Relaxed structures: Ag3In

In Ag3In, one Ag atom in 24 was replaced by Ge or Ru. All runs used one cell of 32 atoms, in which the atoms and the lattice relaxed.

Ag3In (Pm-3m), relaxed in r2SCAN-L (VASP):
{"group": "Pm-3m", "cell": {"a": 4.221}, "sites": [["Ag", "3c", 0, 0.5, 0.5], ["In", "1a", 0, 0, 0]]}

Ge substituting for Ag in Ag3In (Pm-3m), 1 in 24, relaxed in r2SCAN (our DFT code):
{"group": "P4/mmm", "cell": {"a": 8.478, "c": 8.204}, "sites": [["Ag", "1b", 0, 0, 0.5], ["Ag", "1c", 0.5, 0.5, 0], ["Ag", "1d", 0.5, 0.5, 0.5], ["Ag", "2e", 0, 0.5, 0.5], ["Ag", "2f", 0, 0.5, 0], ["Ag", "8s", 0, 0.2507, 0.249], ["Ag", "8t", 0.2495, 0.5, 0.2517], ["Ge", "1a", 0, 0, 0], ["In", "4j", 0.253, 0.253, 0], ["In", "4k", 0.2486, 0.2486, 0.5]]}

Ge substituting for Ag in Ag3In (Pm-3m), 1 in 24, relaxed in PBEsol (our DFT code):
{"group": "P4/mmm", "cell": {"a": 8.4, "c": 8.078}, "sites": [["Ag", "1b", 0, 0, 0.5], ["Ag", "1c", 0.5, 0.5, 0], ["Ag", "1d", 0.5, 0.5, 0.5], ["Ag", "2e", 0, 0.5, 0.5], ["Ag", "2f", 0, 0.5, 0], ["Ag", "8s", 0, 0.2504, 0.248], ["Ag", "8t", 0.2496, 0.5, 0.2523], ["Ge", "1a", 0, 0, 0], ["In", "4j", 0.2542, 0.2542, 0], ["In", "4k", 0.2481, 0.2481, 0.5]]}

Ge substituting for Ag in Ag3In (Pm-3m), 1 in 24, relaxed in r2SCAN+D3(BJ) (our DFT code):
{"group": "P4/mmm", "cell": {"a": 8.408, "c": 8.141}, "sites": [["Ag", "1b", 0, 0, 0.5], ["Ag", "1c", 0.5, 0.5, 0], ["Ag", "1d", 0.5, 0.5, 0.5], ["Ag", "2e", 0, 0.5, 0.5], ["Ag", "2f", 0, 0.5, 0], ["Ag", "8s", 0, 0.2503, 0.2486], ["Ag", "8t", 0.2495, 0.5, 0.2517], ["Ge", "1a", 0, 0, 0], ["In", "4j", 0.2531, 0.2531, 0], ["In", "4k", 0.2485, 0.2485, 0.5]]}

Ge substituting for Ag in Ag3In (Pm-3m), 1 in 24, relaxed in r2SCAN-L (VASP):
{"group": "P4/mmm", "cell": {"a": 8.518, "c": 8.344}, "sites": [["Ag", "1b", 0, 0, 0.5], ["Ag", "1c", 0.5, 0.5, 0], ["Ag", "1d", 0.5, 0.5, 0.5], ["Ag", "2e", 0, 0.5, 0.5], ["Ag", "2f", 0, 0.5, 0], ["Ag", "8s", 0, 0.2513, 0.25], ["Ag", "8t", 0.2497, 0.5, 0.2512], ["Ge", "1a", 0, 0, 0], ["In", "4j", 0.2519, 0.2519, 0], ["In", "4k", 0.2489, 0.2489, 0.5]]}

Ge substituting for Ag in Ag3In (Pm-3m), 1 in 24, relaxed in HSE06 (our DFT code):
{"group": "P4/mmm", "cell": {"a": 8.554, "c": 8.202}, "sites": [["Ag", "1b", 0, 0, 0.5], ["Ag", "1c", 0.5, 0.5, 0], ["Ag", "1d", 0.5, 0.5, 0.5], ["Ag", "2e", 0, 0.5, 0.5], ["Ag", "2f", 0, 0.5, 0], ["Ag", "8s", 0, 0.25, 0.2481], ["Ag", "8t", 0.2492, 0.5, 0.2518], ["Ge", "1a", 0, 0, 0], ["In", "4j", 0.2537, 0.2537, 0], ["In", "4k", 0.2488, 0.2488, 0.5]]}

Ru substituting for Ag in Ag3In (Pm-3m), 1 in 24, relaxed in r2SCAN (our DFT code):
{"group": "P4/mmm", "cell": {"a": 8.3, "c": 8.443}, "sites": [["Ag", "1b", 0, 0, 0.5], ["Ag", "1c", 0.5, 0.5, 0], ["Ag", "1d", 0.5, 0.5, 0.5], ["Ag", "2e", 0, 0.5, 0.5], ["Ag", "2f", 0, 0.5, 0], ["Ag", "8s", 0, 0.2486, 0.2546], ["Ag", "8t", 0.2503, 0.5, 0.2446], ["In", "4j", 0.2376, 0.2376, 0], ["In", "4k", 0.2533, 0.2533, 0.5], ["Ru", "1a", 0, 0, 0]]}

Ru substituting for Ag in Ag3In (Pm-3m), 1 in 24, relaxed in PBEsol (our DFT code):
{"group": "P4/mmm", "cell": {"a": 8.218, "c": 8.335}, "sites": [["Ag", "1b", 0, 0, 0.5], ["Ag", "1c", 0.5, 0.5, 0], ["Ag", "1d", 0.5, 0.5, 0.5], ["Ag", "2e", 0, 0.5, 0.5], ["Ag", "2f", 0, 0.5, 0], ["Ag", "8s", 0, 0.2488, 0.2539], ["Ag", "8t", 0.2503, 0.5, 0.2454], ["In", "4j", 0.2396, 0.2396, 0], ["In", "4k", 0.2527, 0.2527, 0.5], ["Ru", "1a", 0, 0, 0]]}

Ru substituting for Ag in Ag3In (Pm-3m), 1 in 24, relaxed in r2SCAN+D3(BJ) (our DFT code):
{"group": "P4/mmm", "cell": {"a": 8.237, "c": 8.376}, "sites": [["Ag", "1b", 0, 0, 0.5], ["Ag", "1c", 0.5, 0.5, 0], ["Ag", "1d", 0.5, 0.5, 0.5], ["Ag", "2e", 0, 0.5, 0.5], ["Ag", "2f", 0, 0.5, 0], ["Ag", "8s", 0, 0.2488, 0.2543], ["Ag", "8t", 0.2503, 0.5, 0.2451], ["In", "4j", 0.2387, 0.2387, 0], ["In", "4k", 0.253, 0.253, 0.5], ["Ru", "1a", 0, 0, 0]]}

Ru substituting for Ag in Ag3In (Pm-3m), 1 in 24, relaxed in r2SCAN-L (VASP):
{"group": "P4/mmm", "cell": {"a": 8.365, "c": 8.523}, "sites": [["Ag", "1b", 0, 0, 0.5], ["Ag", "1c", 0.5, 0.5, 0], ["Ag", "1d", 0.5, 0.5, 0.5], ["Ag", "2e", 0, 0.5, 0.5], ["Ag", "2f", 0, 0.5, 0], ["Ag", "8s", 0, 0.2486, 0.2547], ["Ag", "8t", 0.2503, 0.5, 0.2445], ["In", "4j", 0.2371, 0.2371, 0], ["In", "4k", 0.2535, 0.2535, 0.5], ["Ru", "1a", 0, 0, 0]]}

Ru substituting for Ag in Ag3In (Pm-3m), 1 in 24, relaxed in HSE06 (our DFT code):
{"group": "P4/mmm", "cell": {"a": 8.342, "c": 8.507}, "sites": [["Ag", "1b", 0, 0, 0.5], ["Ag", "1c", 0.5, 0.5, 0], ["Ag", "1d", 0.5, 0.5, 0.5], ["Ag", "2e", 0, 0.5, 0.5], ["Ag", "2f", 0, 0.5, 0], ["Ag", "8s", 0, 0.2481, 0.2549], ["Ag", "8t", 0.2503, 0.5, 0.2443], ["In", "4j", 0.2351, 0.2351, 0], ["In", "4k", 0.2536, 0.2536, 0.5], ["Ru", "1a", 0, 0, 0]]}
